Relaxed structures: Ti2WSi6

In Ti2WSi6, one Ti atom in 8 was replaced by Mg or Zr. All runs used one cell of 36 atoms, in which the atoms and the lattice relaxed.

Ti2WSi6 (C222), relaxed in PBEsol (VASP):
{"group": "C222", "cell": {"a": 4.674, "b": 8.086, "c": 6.471}, "sites": [["Si", "4g", 0, 0.1658, 0], ["Si", "8l", 0.237, 0.0808, 0.6662], ["Ti", "4k", 0.25, 0.25, 0.3326], ["W", "2b", 0, 0.5, 0]]}

Mg substituting for Ti in Ti2WSi6 (C222), 1 in 8, relaxed in PBEsol (VASP):
36
Lattice="-4.6735 -0.0083 -6.5154 4.6735 0.0083 -6.5154 -4.6879 -8.1095 0" pbc="T T T"
Si -5.796 -7.458 -10.864
Ti -3.507 -6.095 -10.864
Si -1.228 -4.701 -10.853
Ti -1.168 -2.028 -10.85
Si 1.13 -0.647 -10.916
Si -3.465 -3.399 -10.844
Si -3.57 -7.391 -8.675
Ti -5.853 -6.086 -8.686
Ti -1.179 -6.078 -8.684
Si -3.457 -4.716 -8.69
Si -1.287 -3.439 -8.689
Ti -3.509 -2.032 -8.678
Mg 1.165 -2.023 -8.696
Si -1.147 -0.617 -8.715
Si -4.685 -6.765 -6.509
Si -0.006 -6.762 -6.517
Si -7.021 -5.407 -6.509
Si -2.353 -5.394 -6.517
W -4.701 -4.059 -6.529
W -0.015 -4.04 -6.505
Si -2.33 -2.707 -6.524
Si 2.336 -2.695 -6.454
Si -4.688 -1.357 -6.524
Si -0.006 -1.351 -6.454
W -2.317 -0.005 -6.529
W 2.345 -0.006 -6.505
Si -3.474 -3.408 -4.401
Si -5.804 -7.463 -4.338
Ti -3.525 -6.069 -4.349
Si -1.236 -4.706 -4.348
Ti -1.176 -2.026 -4.335
Si 1.121 -0.656 -4.329
Si -3.575 -7.449 -2.175
Si -3.462 -4.773 -2.16
Si -1.196 -3.438 -2.2
Si -1.057 -0.616 -2.173

Zr substituting for Ti in Ti2WSi6 (C222), 1 in 8, relaxed in PBEsol (VASP):
36
Lattice="-4.6953 0.0056 -6.4982 4.6953 -0.0056 -6.4982 -4.6855 -8.1278 0" pbc="T T T"
Si 1.104 -0.618 -10.873
Si -5.801 -7.462 -10.833
Ti -3.516 -6.085 -10.844
Si -1.225 -4.728 -10.828
Si -3.46 -3.407 -10.821
Ti -1.166 -2.031 -10.822
Si -3.578 -7.425 -8.666
Ti -5.862 -6.093 -8.663
Ti -1.167 -6.099 -8.659
Si -3.453 -4.723 -8.667
Si -1.264 -3.431 -8.664
Ti -3.519 -2.029 -8.658
Zr 1.176 -2.035 -8.66
Si -1.152 -0.624 -8.666
W -7.039 -8.112 -6.501
W -2.339 -8.126 -6.497
Si -4.691 -6.777 -6.5
Si 0.005 -6.782 -6.501
Si -7.032 -5.41 -6.5
Si -2.339 -5.416 -6.501
W -4.684 -4.074 -6.501
W 0.006 -4.071 -6.497
Si -2.34 -2.706 -6.502
Si -4.698 -1.352 -6.502
Si 2.38 -2.741 -6.449
Si -0.027 -1.328 -6.449
Si -3.447 -3.446 -4.375
Si -5.803 -7.463 -4.33
Ti -3.512 -6.107 -4.346
Si -1.228 -4.73 -4.335
Ti -1.177 -2.033 -4.324
Si 1.117 -0.657 -4.323
Si -3.575 -7.468 -2.169
Si -3.451 -4.767 -2.168
Si -1.191 -3.44 -2.168
Si -1.079 -0.633 -2.165
